Relaxed structures: BaCuTeF

In BaCuTeF, every Cu atom was replaced by Li, Ag or Au. Each began in the structure of BaCuTeF, and the atoms and the lattice relaxed within its symmetry.

BaCuTeF (P4/nmm), relaxed in PBE (GPAW):
{"group": "P4/nmm", "origin": 2, "cell": {"a": 4.448, "c": 9.54}, "sites": [["Ba", "2c", 0.25, 0.25, 0.6583], ["Cu", "2a", 0.25, 0.75, 0], ["F", "2b", 0.25, 0.75, 0.5], ["Te", "2c", 0.25, 0.25, 0.1593]]}

BaLiTeF (P4/nmm), relaxed in PBE (GPAW):
{"group": "P4/nmm", "origin": 2, "cell": {"a": 4.529, "c": 9.869}, "sites": [["Ba", "2c", 0.25, 0.25, 0.6484], ["F", "2b", 0.25, 0.75, 0.5], ["Li", "2a", 0.25, 0.75, 0], ["Te", "2c", 0.25, 0.25, 0.1685]]}

BaAgTeF (P4/nmm), relaxed in LDA (VASP):
{"group": "P4/nmm", "origin": 2, "cell": {"a": 4.447, "c": 9.261}, "sites": [["Ag", "2a", 0.25, 0.75, 0], ["Ba", "2c", 0.25, 0.25, 0.648], ["F", "2b", 0.25, 0.75, 0.5], ["Te", "2c", 0.25, 0.25, 0.1868]]}

BaAgTeF (P4/nmm), relaxed in PBE (GPAW):
{"group": "P4/nmm", "origin": 2, "cell": {"a": 4.571, "c": 9.814}, "sites": [["Ag", "2a", 0.25, 0.75, 0], ["Ba", "2c", 0.25, 0.25, 0.648], ["F", "2b", 0.25, 0.75, 0.5], ["Te", "2c", 0.25, 0.25, 0.1831]]}

BaAuTeF (P4/nmm), unstable to distortion according to a learned potential, relaxed in LDA (VASP):
{"group": "P4/nmm", "origin": 2, "cell": {"a": 4.491, "c": 8.925}, "sites": [["Au", "2a", 0.25, 0.75, 0], ["Ba", "2c", 0.25, 0.25, 0.652], ["F", "2b", 0.25, 0.75, 0.5], ["Te", "2c", 0.25, 0.25, 0.1893]]}

BaAuTeF (P4/nmm), unstable to distortion according to a learned potential, relaxed in PBE (GPAW):
{"group": "P4/nmm", "origin": 2, "cell": {"a": 4.615, "c": 9.435}, "sites": [["Au", "2a", 0.25, 0.75, 0], ["Ba", "2c", 0.25, 0.25, 0.6525], ["F", "2b", 0.25, 0.75, 0.5], ["Te", "2c", 0.25, 0.25, 0.1835]]}
